Crystal record: Li4Ba2Cd4Si3Ge (Cm)

Li4Ba2Cd4Si3Ge was modelled from Li2BaCd2Ge2 (R-3m) by replacing 75% of the Ge by Si in an ordered pattern.

How was it computed?
PBEsol: plane-wave DFT (VASP), gave the structure
PET-OMat-S: machine-learned potential, relaxed for itself
r2SCAN: meta-GGA DFT (GPAW), at the PBEsol geometry

Computing times, on virtual CPUs of a shared Intel Xeon server
Method | k-points | One run
PBEsol (VASP) | 7×4×7 | not given
r2SCAN (GPAW) | 7×4×7 | 9.1 min on 8 CPUs
PET-OMat-S | n/a | under 1 s on 1 CPU
One run is the wall time to compute the 14-atom cell from scratch, at fixed geometry with those k-points, plus any analysis of its bands, orbitals and charges, which differs between methods.

The density of states is a broadened average over interpolated bands, and can be 20% or more from the value at the Fermi level itself.

Where are the atoms?
The crystal is monoclinic, Cm (No. 8), with a = 17.462 Å, b = 4.492 Å, c = 7.802 Å, β = 98.7°. Its sites are Li 2a (0.2149, 0, 0.072), 2a (0.7142, 0, 0.571), 2a (0.7859, 0, 0.928), 2a (0.2847, 0, 0.429); Ge 2a (0.3737, 0, 0.124); Si 2a (0.8708, 0, 0.624), 2a (0.6295, 0, 0.877), 2a (0.1288, 0, 0.377); Cd 2a (0.1563, 0, 0.719), 2a (0.6560, 0, 0.219), 2a (0.8418, 0, 0.284), 2a (0.3426, 0, 0.777); Ba 2a (0.0006, 0, 0.999), 2a (0.5003, 0, 0.501).

What is known of its stability?
At 0 K, PET-OMat-S finds no imaginary vibration in a supercell of 56 atoms.

What does the calculation predict?
Property | Method and value
Formation energy (eV/atom) | PBEsol gives −0.361, PET-OMat-S gives −0.326
Volume per atom (Å³) | PBEsol gives 21.60, PET-OMat-S gives 22.77
Bulk modulus (GPa) | PET-OMat-S gives 39
Density of states within 0.4 eV of E_F (states/eV per atom) | PBEsol gives 0.26, r2SCAN gives 0.22

It has no band gap in PBEsol. OFR2 in the program VASP has no result, as it failed a test of convergence.